Relaxed structures: Sc3InAl2N6

In Sc3InAl2N6, every Al atom was replaced by Ga or Y. Each began in the structure of Sc3InAl2N6, and the atoms and the lattice relaxed within its symmetry.

Sc3InAl2N6 (Pmmm), relaxed in N12 (VASP):
{"group": "Pmmm", "cell": {"a": 3.056, "b": 4.392, "c": 9.27}, "sites": [["Al", "2t", 0.5, 0.5, 0.1594], ["In", "1h", 0.5, 0.5, 0.5], ["N", "1d", 0.5, 0, 0.5], ["N", "1e", 0, 0.5, 0], ["N", "2r", 0, 0.5, 0.3066], ["N", "2s", 0.5, 0, 0.1636], ["Sc", "1a", 0, 0, 0], ["Sc", "2q", 0, 0, 0.3253]]}

Sc3InGa2N6 (Pmmm), relaxed in PBEsol (VASP):
{"group": "Pmmm", "cell": {"a": 3.117, "b": 4.483, "c": 9.392}, "sites": [["Ga", "2t", 0.5, 0.5, 0.1619], ["In", "1h", 0.5, 0.5, 0.5], ["N", "1d", 0.5, 0, 0.5], ["N", "1e", 0, 0.5, 0], ["N", "2r", 0, 0.5, 0.3158], ["N", "2s", 0.5, 0, 0.1647], ["Sc", "1a", 0, 0, 0], ["Sc", "2q", 0, 0, 0.3269]]}

Sc3InGa2N6 (Pmmm), relaxed in r2SCAN (VASP):
{"group": "Pmmm", "cell": {"a": 3.133, "b": 4.495, "c": 9.443}, "sites": [["Ga", "2t", 0.5, 0.5, 0.1622], ["In", "1h", 0.5, 0.5, 0.5], ["N", "1d", 0.5, 0, 0.5], ["N", "1e", 0, 0.5, 0], ["N", "2r", 0, 0.5, 0.316], ["N", "2s", 0.5, 0, 0.1647], ["Sc", "1a", 0, 0, 0], ["Sc", "2q", 0, 0, 0.3266]]}

Sc3InGa2N6 (Pmmm), relaxed in N12 (VASP):
{"group": "Pmmm", "cell": {"a": 3.097, "b": 4.459, "c": 9.336}, "sites": [["Ga", "2t", 0.5, 0.5, 0.161], ["In", "1h", 0.5, 0.5, 0.5], ["N", "1d", 0.5, 0, 0.5], ["N", "1e", 0, 0.5, 0], ["N", "2r", 0, 0.5, 0.3147], ["N", "2s", 0.5, 0, 0.1645], ["Sc", "1a", 0, 0, 0], ["Sc", "2q", 0, 0, 0.3267]]}

Sc3InY2N6 (Pmmm), relaxed in PBEsol (VASP):
{"group": "Pmmm", "cell": {"a": 3.29, "b": 4.674, "c": 9.78}, "sites": [["In", "1h", 0.5, 0.5, 0.5], ["N", "1d", 0.5, 0, 0.5], ["N", "1e", 0, 0.5, 0], ["N", "2r", 0, 0.5, 0.337], ["N", "2s", 0.5, 0, 0.1689], ["Sc", "1a", 0, 0, 0], ["Sc", "2q", 0, 0, 0.3381], ["Y", "2t", 0.5, 0.5, 0.1707]]}

Sc3InY2N6 (Pmmm), relaxed in r2SCAN (VASP):
{"group": "Pmmm", "cell": {"a": 3.311, "b": 4.707, "c": 9.858}, "sites": [["In", "1h", 0.5, 0.5, 0.5], ["N", "1d", 0.5, 0, 0.5], ["N", "1e", 0, 0.5, 0], ["N", "2r", 0, 0.5, 0.338], ["N", "2s", 0.5, 0, 0.1688], ["Sc", "1a", 0, 0, 0], ["Sc", "2q", 0, 0, 0.3384], ["Y", "2t", 0.5, 0.5, 0.1707]]}

Sc3InY2N6 (Pmmm), relaxed in N12 (VASP):
{"group": "Pmmm", "cell": {"a": 3.274, "b": 4.652, "c": 9.739}, "sites": [["In", "1h", 0.5, 0.5, 0.5], ["N", "1d", 0.5, 0, 0.5], ["N", "1e", 0, 0.5, 0], ["N", "2r", 0, 0.5, 0.337], ["N", "2s", 0.5, 0, 0.169], ["Sc", "1a", 0, 0, 0], ["Sc", "2q", 0, 0, 0.3383], ["Y", "2t", 0.5, 0.5, 0.1706]]}

Sc3InGa2N6 (Pmmm), held on the lattice of Sc3InAl2N6, relaxed in HSE06 (VASP):
{"group": "Pmmm", "cell": {"a": 3.084, "b": 4.422, "c": 9.34}, "sites": [["Ga", "2t", 0.5, 0.5, 0.162], ["In", "1h", 0.5, 0.5, 0.5], ["N", "1d", 0.5, 0, 0.5], ["N", "1e", 0, 0.5, 0], ["N", "2r", 0, 0.5, 0.3164], ["N", "2s", 0.5, 0, 0.1647], ["Sc", "1a", 0, 0, 0], ["Sc", "2q", 0, 0, 0.3269]]}

Sc3InGa2N6 (Pmmm), held on the lattice of Sc3InAl2N6, relaxed in PBEsol (VASP):
{"group": "Pmmm", "cell": {"a": 3.078, "b": 4.42, "c": 9.323}, "sites": [["Ga", "2t", 0.5, 0.5, 0.1616], ["In", "1h", 0.5, 0.5, 0.5], ["N", "1d", 0.5, 0, 0.5], ["N", "1e", 0, 0.5, 0], ["N", "2r", 0, 0.5, 0.3155], ["N", "2s", 0.5, 0, 0.1646], ["Sc", "1a", 0, 0, 0], ["Sc", "2q", 0, 0, 0.3271]]}

Sc3InGa2N6 (Pmmm), held on the lattice of Sc3InAl2N6, relaxed in r2SCAN (VASP):
{"group": "Pmmm", "cell": {"a": 3.091, "b": 4.435, "c": 9.368}, "sites": [["Ga", "2t", 0.5, 0.5, 0.1618], ["In", "1h", 0.5, 0.5, 0.5], ["N", "1d", 0.5, 0, 0.5], ["N", "1e", 0, 0.5, 0], ["N", "2r", 0, 0.5, 0.3158], ["N", "2s", 0.5, 0, 0.1646], ["Sc", "1a", 0, 0, 0], ["Sc", "2q", 0, 0, 0.3268]]}

Sc3InGa2N6 (Pmmm), held on the lattice of Sc3InAl2N6, relaxed in N12 (VASP):
{"group": "Pmmm", "cell": {"a": 3.056, "b": 4.393, "c": 9.269}, "sites": [["Ga", "2t", 0.5, 0.5, 0.1604], ["In", "1h", 0.5, 0.5, 0.5], ["N", "1d", 0.5, 0, 0.5], ["N", "1e", 0, 0.5, 0], ["N", "2r", 0, 0.5, 0.3145], ["N", "2s", 0.5, 0, 0.1643], ["Sc", "1a", 0, 0, 0], ["Sc", "2q", 0, 0, 0.3268]]}
